Relaxed structures: CsMgTlTe2

Films of CsMgTlTe2 with (010) faces were cut to different thicknesses. Each has the bulk's composition, and bare surfaces. Indices refer to the conventional cell of the ordered crystal (C2/m). The in-plane lattice was held at the bulk's, and all atoms relaxed.

The (010) surface of CsMgTlTe2 (C2/m), 4.7 Å film, relaxed in PBEsol:
20
Lattice="16.5069 -0.0056 0 -0.4984 10.107 0 0 0 15.3397" pbc="T T F"
Cs 12.293 4.56 5.967
Cs 3.715 5.541 5.967
Tl 1.198 1.596 6.282
Tl 14.81 8.505 6.282
Te 6.298 1.075 6.713
Te 9.711 9.026 6.713
Te 14.606 1.591 6.844
Te 1.403 8.51 6.844
Mg 8.981 1.359 7.081
Mg 7.027 8.742 7.081
Mg 15.53 3.686 8.259
Mg 0.478 6.416 8.259
Te 9.905 3.454 8.496
Te 6.103 6.648 8.496
Te 1.707 3.976 8.626
Te 14.302 6.126 8.626
Tl 6.806 3.454 9.058
Tl 9.203 6.647 9.058
Cs 12.218 0.485 9.373
Cs 3.791 9.616 9.373

The (010) surface of CsMgTlTe2 (C2/m), 7.0 Å film, relaxed in PBEsol:
30
Lattice="16.5069 -0.0056 0 -0.4984 10.107 0 0 0 17.6793" pbc="T T F"
Tl 0.789 2.1 6.096
Tl 15.22 8.001 6.096
Cs 3.877 4.928 6.244
Cs 12.131 5.173 6.244
Te 6.624 1.464 6.418
Te 9.384 8.637 6.418
Te 14.399 2.281 6.503
Te 1.609 7.821 6.503
Mg 9.286 1.127 7.007
Mg 6.722 8.975 7.007
Cs 3.575 0.253 8.84
Te 10.402 2.814 8.84
Tl 7.163 3.46 8.84
Mg 15.178 3.547 8.84
Te 1.546 3.725 8.84
Te 14.463 6.376 8.84
Mg 0.83 6.554 8.84
Tl 8.845 6.642 8.84
Te 5.606 7.287 8.84
Cs 12.434 9.849 8.84
Mg 9.286 1.127 10.673
Mg 6.722 8.975 10.673
Te 14.399 2.281 11.177
Te 1.609 7.821 11.177
Te 6.624 1.464 11.261
Te 9.384 8.637 11.261
Cs 3.877 4.928 11.435
Cs 12.131 5.173 11.435
Tl 0.789 2.1 11.584
Tl 15.22 8.001 11.584

The (010) surface of CsMgTlTe2 (C2/m), 9.4 Å film, relaxed in PBEsol:
40
Lattice="16.5069 -0.0056 0 -0.4984 10.107 0 0 0 20.019" pbc="T T F"
Tl 0.798 2.081 6.139
Tl 15.21 8.02 6.139
Te 6.632 1.485 6.356
Cs 4.027 4.964 6.38
Cs 11.982 5.138 6.38
Te 9.376 8.617 6.356
Te 14.407 2.308 6.564
Te 1.602 7.794 6.564
Mg 9.277 1.102 7.012
Mg 6.731 9 7.012
Cs 3.713 0.282 8.639
Cs 12.296 9.82 8.639
Tl 7.22 3.443 8.821
Mg 15.174 3.626 8.837
Mg 0.834 6.475 8.837
Tl 8.789 6.659 8.821
Te 10.343 2.744 8.851
Te 1.529 3.704 8.886
Te 14.48 6.398 8.886
Te 5.665 7.358 8.851
Te 6.476 1.347 11.133
Te 9.533 8.754 11.133
Mg 9.337 1.419 11.181
Tl 0.785 1.608 11.198
Te 14.168 2.301 11.168
Te 1.841 7.8 11.168
Tl 15.224 8.493 11.198
Mg 6.672 8.683 11.181
Cs 4.292 4.769 11.38
Cs 11.717 5.332 11.38
Mg 15.234 3.944 13.007
Mg 0.774 6.158 13.007
Te 10.104 2.737 13.455
Te 5.904 7.364 13.455
Cs 3.977 0.087 13.639
Cs 12.031 10.014 13.639
Te 1.372 3.566 13.663
Te 14.636 6.535 13.663
Tl 7.206 2.97 13.88
Tl 8.803 7.132 13.88
